Relaxed structures: TiGe2

Films of TiGe2 with (100) faces were cut to different thicknesses. Each has the bulk's composition, and bare surfaces. The in-plane lattice was held at the bulk's, and all atoms relaxed.

The (100) surface of TiGe2 (Fddd), 3.8 Å film, relaxed in PBEsol (GPAW):
9
Lattice="6.0997 -0.0004 0 -0.143 6.0981 0 0 0 15.5011" pbc="T T F"
Ge 4.776 1.966 6.553
Ge 1.181 4.131 6.553
Ti 3.05 0 6.74
Ti 0 0 7.751
Ge 1.804 1.847 7.751
Ge 4.152 4.251 7.751
Ti -0.072 3.049 8.761
Ge 4.103 1.277 8.948
Ge 1.854 4.82 8.948

The (100) surface of TiGe2 (Fddd), 6.3 Å film, relaxed in PBEsol (GPAW):
15
Lattice="6.0997 -0.0004 0 -0.143 6.0981 0 0 0 18.0022" pbc="T T F"
Ge 5.145 2.026 6.472
Ge 0.811 4.071 6.472
Ti 3.05 0 6.662
Ge 1.851 1.988 7.61
Ge 4.106 4.11 7.61
Ti 0 0 7.895
Ge 4.063 1.037 9.001
Ti -0.072 3.049 9.001
Ge 1.894 5.061 9.001
Ti 2.978 3.049 10.107
Ge 1.034 1.152 10.393
Ge 4.923 4.946 10.393
Ti 3.05 0 11.34
Ge 5.027 2.142 11.53
Ge 0.93 3.956 11.53
